Computed properties of SrCaPd2In (Cc)

SrCaPd2In was modelled from Sr2Pd2In (C2/c) by replacing 50% of the Sr by Ca in an ordered pattern.

Structure relaxed by r2SCAN in the program VASP. Also run on that structure: BLYP (Quantum ESPRESSO). Relaxed separately: PBEsol (VASP) and the machine-learned potential SevenNet-0.

Computing times, on virtual CPUs of a shared server
Method | k-points | One run
r2SCAN (VASP) | 7×7×4 | not given
r2SCAN (GPAW) | 7×7×4 | 11 min on 8 CPUs
PBEsol (VASP) | 7×7×4 | not given
BLYP (Quantum ESPRESSO) | 7×7×4 | not given
SCAN (GPAW) | 7×7×4 | 15 min on 8 CPUs
SevenNet-0 | n/a | under 1 s on 1 CPU
One run is the wall time to compute the 10-atom cell from scratch, at fixed geometry with those k-points, plus any analysis of its bands, orbitals and charges, which differs between methods.

The density of states is a broadened average over interpolated bands, and can be 20% or more from the value at the Fermi level itself.

The crystal is monoclinic (Cc). Its primitive cell in POSCAR format:
SrCaPd2In
1.0
1.2301 -2.9528 5.0077
1.2301 2.9528 5.0077
-8.2689 0 -0.03
Ca Sr Pd In
2 2 4 2
Direct
0.5045 0.7939 0.6495
0.7939 0.5045 0.1495
0.2105 0.4934 0.8521
0.4934 0.2105 0.3521
0.7315 0.9981 0.9963
0.9915 0.2745 0.5016
0.2745 0.9915 0.0016
0.9981 0.7315 0.4963
0.8597 0.1424 0.7506
0.1424 0.8597 0.2506

At 0 K, SevenNet-0 finds no imaginary vibration in a supercell of 80 atoms. Its r2SCAN energy of mixing from Sr2Pd2In and Ca2Pd2In in the C2/c structure is +8 meV/atom.

Method | Formation energy (eV/atom) | Volume per atom (Å³) | Bulk modulus (GPa) | Density of states within 0.4 eV of E_F (states/eV per atom)
r2SCAN | −0.733 | 24.43 | n/a | 0.42
PBEsol | −0.667 | 23.66 | n/a | 0.45
SevenNet-0 | −0.689 | 24.97 | 51 | n/a
BLYP | n/a | n/a | n/a | 0.47

It has no band gap in r2SCAN.